Relaxed structures: TiAl2Cl8

One point defect at a time was put into TiAl2Cl8: Al vacancy; Ti vacancy; Al-on-Ti antisite. The perfect cell has 44 atoms. Its lattice was held, and the atoms relaxed.

TiAl2Cl8 (C2/c), spin-polarized, relaxed in r2SCAN+D3(BJ):
{"group": "C2/c", "cell": {"a": 17.04, "b": 7.504, "c": 11.757, "beta": 131.22}, "sites": [["Al", "8f", 0.092, 0.2451, 0.0361], ["Cl", "8f", 0.0657, 0.262, 0.6825], ["Cl", "8f", 0.0887, 0.2468, 0.2179], ["Cl", "8f", 0.1577, 0.4906, 0.032], ["Cl", "8f", 0.169, 0.0155, 0.0534], ["Ti", "4e", 0, 0.4897, 0.25]]}

TiAl2Cl8 (C2/c), spin-polarized, relaxed in rVV10:
{"group": "C2/c", "cell": {"a": 17.011, "b": 7.448, "c": 11.794, "beta": 131.56}, "sites": [["Al", "8f", 0.0935, 0.2423, 0.5377], ["Cl", "8f", 0.0672, 0.2625, 0.1838], ["Cl", "8f", 0.0909, 0.2412, 0.7216], ["Cl", "8f", 0.1601, 0.4927, 0.5345], ["Cl", "8f", 0.1705, 0.0089, 0.5531], ["Ti", "4e", 0, 0.4861, 0.75]]}

A neutral Al vacancy in TiAl2Cl8 (C2/c), 44-atom cell, spin-polarized, relaxed in r2SCAN+D3(BJ):
43
Lattice="8.5197 -3.752 -0.0489 0.8227 3.752 8.8387 -7.697 -7.5039 8.8877" pbc="T T T"
Cl -0.136 -1.935 1.963
Cl 4.917 -1.727 2.587
Cl 2.295 -3.829 3.823
Al 3.4 -5.584 4.032
Cl 2.192 0.08 4.319
Cl -1.409 -3.912 4.649
Cl -1.304 -0.495 5.385
Cl 4.254 -5.697 6.026
Cl -4.086 -5.589 6.35
Cl 4.46 -1.776 6.37
Ti 2.638 -7.533 6.599
Ti 2.974 -0.209 6.654
Cl 1.023 -5.668 7.195
Cl 1.217 1.642 7.219
Cl 1.221 -1.845 7.258
Al -0.936 -1.374 7.263
Cl -1.75 -3.169 8.018
Cl 6.983 0.047 8.326
Al -0.44 -9.453 8.629
Cl -1.571 -7.605 8.72
Cl -1.595 0.203 8.675
Cl 3.152 -7.421 9.077
Cl 3.426 0.142 9.113
Al 1.997 -5.565 9.151
Al 2.144 1.897 9.178
Cl 3.265 -3.91 9.338
Cl -5.347 -7.549 9.353
Cl 0.528 -9.36 10.587
Cl 0.565 -1.677 10.637
Cl 0.512 -5.625 10.704
Ti -0.937 -0.124 11.036
Ti -1.196 -7.659 11.322
Cl -2.859 -5.736 11.391
Cl 5.806 -1.969 11.365
Cl -2.743 -1.744 11.595
Cl -5.353 -3.869 12.881
Cl 3.018 -3.649 12.933
Al -4.254 -5.635 13.039
Cl -0.394 -7.426 13.381
Al -1.825 -1.96 13.574
Cl -0.7 -3.704 13.756
Cl -3.235 -5.808 14.968
Cl 1.788 -5.621 15.795

A neutral Al vacancy in TiAl2Cl8 (C2/c), 44-atom cell, spin-polarized, relaxed in rVV10:
43
Lattice="8.5052 -3.7242 -0.0921 0.7764 3.7242 8.8164 -7.7288 -7.4485 8.9086" pbc="T T T"
Cl -0.131 -1.867 1.975
Cl 4.877 -1.73 2.565
Cl 2.239 -3.731 3.834
Al 3.358 -5.502 3.994
Cl 2.141 0.061 4.259
Cl -1.399 -3.884 4.679
Cl -1.343 -0.491 5.337
Cl 4.214 -5.648 6.02
Cl 4.452 -1.814 6.304
Cl -4.104 -5.578 6.402
Ti 2.606 -7.494 6.58
Ti 2.944 -0.246 6.612
Cl 0.97 -5.637 7.176
Cl 1.185 -1.895 7.22
Al -0.988 -1.385 7.236
Cl 1.167 1.637 7.179
Cl -1.803 -3.187 8.036
Cl 6.894 0.013 8.238
Al -0.499 -9.397 8.593
Cl -1.655 0.223 8.638
Cl -1.629 -7.525 8.694
Cl 3.116 -7.387 9.068
Cl 3.394 0.117 9.095
Al 1.96 -5.5 9.154
Al 2.112 1.902 9.151
Cl -5.34 -7.449 9.346
Cl 3.26 -3.846 9.311
Cl 0.481 -9.308 10.572
Cl 0.542 -1.684 10.608
Cl 0.463 -5.538 10.722
Ti -0.982 -0.112 11.015
Ti -1.26 -7.598 11.32
Cl 5.729 -1.899 11.295
Cl -2.914 -5.652 11.357
Cl -2.811 -1.753 11.586
Cl -5.456 -3.792 12.864
Cl 2.925 -3.625 12.889
Al -4.339 -5.571 13.013
Cl -0.456 -7.39 13.394
Al -1.873 -1.97 13.575
Cl -0.738 -3.73 13.767
Cl -3.294 -5.758 14.95
Cl 1.701 -5.604 15.714

A neutral Ti vacancy in TiAl2Cl8 (C2/c), 44-atom cell, spin-polarized, relaxed in r2SCAN+D3(BJ):
43
Lattice="8.5197 -3.752 -0.0489 0.8227 3.752 8.8387 -7.697 -7.5039 8.8877" pbc="T T T"
Cl -0.225 -1.962 1.787
Cl 4.951 -1.705 2.782
Cl 2.274 -3.875 3.981
Cl 2.145 0.133 3.998
Al 3.422 -5.596 4.094
Cl -1.386 -3.743 4.612
Cl 7.077 -3.741 4.681
Al 5.916 -2.002 4.787
Cl 4.403 -5.782 6.044
Cl 4.558 -1.861 6.345
Cl -3.983 -5.581 6.353
Ti 2.753 -7.584 6.636
Cl 0.943 -1.908 6.909
Cl 0.949 1.818 7.103
Cl 1.113 -5.767 7.246
Cl 6.861 0.15 8.381
Cl -1.664 -3.673 8.531
Al -0.433 -1.963 8.455
Al -0.495 -9.404 8.556
Cl -1.706 -0.143 8.649
Cl -1.656 -7.547 8.686
Al 2.178 1.832 8.811
Cl 3.253 -7.47 9.102
Cl -5.435 -7.555 9.243
Al 2.087 -5.631 9.194
Cl 3.331 0.131 9.193
Cl 3.215 -3.896 9.386
Cl 0.501 -9.17 10.503
Cl 0.521 -1.7 10.459
Cl 0.625 -5.699 10.822
Ti -1.016 0.126 10.968
Ti -1.186 -7.443 11.157
Cl 5.669 -1.931 11.273
Cl -2.777 -5.738 11.46
Cl -2.688 -1.661 11.621
Cl -5.282 -3.81 12.781
Cl 3.086 -3.697 13.009
Al -4.389 -5.678 13.245
Cl -0.481 -7.692 13.456
Al -1.706 -1.85 13.571
Cl -0.482 -3.527 13.714
Cl -3.157 -5.628 14.946
Cl 1.771 -5.56 15.757

A neutral Ti vacancy in TiAl2Cl8 (C2/c), 44-atom cell, spin-polarized, relaxed in rVV10:
43
Lattice="8.5052 -3.7242 -0.0921 0.7764 3.7242 8.8164 -7.7288 -7.4485 8.9086" pbc="T T T"
Cl -0.205 -1.905 1.803
Cl 4.908 -1.708 2.751
Cl 2.208 -3.798 3.973
Cl 2.077 0.105 3.962
Al 3.38 -5.524 4.05
Cl -1.391 -3.712 4.645
Cl 7.054 -3.748 4.684
Al 5.874 -1.999 4.783
Cl 4.372 -5.747 6.026
Cl 4.486 -1.87 6.344
Cl -4.009 -5.58 6.395
Ti 2.715 -7.553 6.609
Cl 0.937 -1.913 6.859
Cl 0.915 1.812 7.057
Cl 1.066 -5.733 7.209
Cl 6.781 0.1 8.305
Al -0.465 -1.962 8.406
Al -0.547 -9.358 8.532
Cl -1.714 -3.685 8.485
Cl -1.709 -7.477 8.639
Cl -1.749 -0.122 8.606
Al 2.181 1.828 8.761
Cl 3.224 -7.429 9.082
Cl -5.403 -7.465 9.246
Al 2.051 -5.562 9.182
Cl 3.309 0.095 9.17
Cl 3.201 -3.815 9.334
Cl 0.487 -1.702 10.44
Cl 0.465 -9.117 10.489
Cl 0.579 -5.599 10.822
Ti -1.056 0.152 10.948
Ti -1.252 -7.361 11.142
Cl 5.595 -1.864 11.194
Cl -2.865 -5.648 11.433
Cl -2.761 -1.661 11.599
Cl -5.398 -3.74 12.795
Cl 2.995 -3.684 12.951
Al -4.494 -5.628 13.249
Cl -0.55 -7.61 13.471
Al -1.766 -1.866 13.561
Cl -0.536 -3.562 13.7
Cl -3.237 -5.589 14.959
Cl 1.694 -5.558 15.683

A neutral Al-on-Ti antisite in TiAl2Cl8 (C2/c), 44-atom cell, spin-polarized, relaxed in r2SCAN+D3(BJ):
44
Lattice="8.5197 -3.752 -0.0489 0.8227 3.752 8.8387 -7.697 -7.5039 8.8877" pbc="T T T"
Cl -0.176 -1.852 1.909
Cl 4.977 -1.782 2.792
Cl 2.198 -3.853 3.922
Al 3.377 -5.574 4.081
Cl 2.174 0.169 4.117
Cl -1.411 -3.831 4.711
Al 6.038 -1.97 4.696
Cl 7.227 -3.692 4.751
Cl 4.382 -5.704 6.007
Cl 4.644 -1.975 6.322
Cl -4.025 -5.637 6.38
Ti 2.742 -7.561 6.618
Al 2.75 -0.033 6.615
Cl 0.866 -1.989 6.922
Cl 1.093 -5.707 7.226
Cl 1.128 1.714 7.209
Cl 6.922 0.095 8.325
Al -0.456 -9.415 8.529
Cl -1.749 -3.682 8.481
Al -0.54 -1.972 8.539
Cl -1.632 -7.588 8.581
Cl -1.661 -0.101 8.58
Cl 3.245 -7.419 9.112
Al 2.101 -5.57 9.149
Cl 3.35 0.169 9.09
Al 2.113 1.948 9.162
Cl -5.277 -7.554 9.306
Cl 3.284 -3.854 9.299
Cl 0.516 -1.791 10.446
Cl 0.554 -9.284 10.451
Cl 0.654 -5.594 10.773
Ti -1.083 -7.432 11.067
Ti -1.118 0.067 11.057
Cl 5.656 -1.849 11.304
Cl -2.835 -5.595 11.368
Cl -2.76 -1.781 11.675
Cl -5.429 -3.797 12.868
Al -4.3 -5.551 12.956
Cl 3.039 -3.661 12.969
Cl -0.518 -7.613 13.538
Al -1.752 -1.91 13.598
Cl -0.599 -3.651 13.753
Cl -3.317 -5.793 14.909
Cl 1.807 -5.631 15.739

A neutral Al-on-Ti antisite in TiAl2Cl8 (C2/c), 44-atom cell, spin-polarized, relaxed in rVV10:
44
Lattice="8.5052 -3.7242 -0.0921 0.7764 3.7242 8.8164 -7.7288 -7.4485 8.9086" pbc="T T T"
Cl -0.176 -1.788 1.957
Cl 4.925 -1.77 2.754
Cl 2.142 -3.789 3.921
Al 3.337 -5.526 4.043
Cl 2.149 0.134 4.059
Cl -1.416 -3.774 4.728
Al 5.989 -1.961 4.675
Cl 7.184 -3.701 4.752
Cl 4.359 -5.68 5.986
Cl 4.549 -1.996 6.316
Cl -4.036 -5.648 6.411
Ti 2.703 -7.549 6.59
Al 2.712 -0.125 6.59
Cl 0.885 -2.005 6.871
Cl 1.044 -5.681 7.195
Cl 1.039 1.754 7.205
Cl 6.798 0.062 8.282
Cl -1.773 -3.689 8.429
Al -0.527 -9.366 8.499
Cl -1.692 -7.505 8.548
Al -0.564 -1.958 8.507
Cl -1.699 -0.077 8.535
Cl 3.22 -7.396 9.097
Al 2.07 -5.526 9.136
Cl 3.287 0.14 9.117
Al 2.066 1.962 9.144
Cl -5.268 -7.458 9.337
Cl 3.267 -3.792 9.259
Cl 0.498 -9.216 10.44
Cl 0.495 -1.769 10.431
Cl 0.608 -5.519 10.779
Ti -1.162 0.101 11.035
Ti -1.151 -7.347 11.051
Cl 5.577 -1.797 11.217
Cl -2.904 -5.509 11.31
Cl -2.813 -1.767 11.643
Cl -5.539 -3.737 12.839
Al -4.367 -5.488 12.942
Cl 2.955 -3.667 12.901
Cl -0.592 -7.535 13.546
Al -1.794 -1.915 13.588
Cl -0.601 -3.652 13.713
Cl -3.336 -5.697 14.878
Cl 1.709 -5.643 15.67
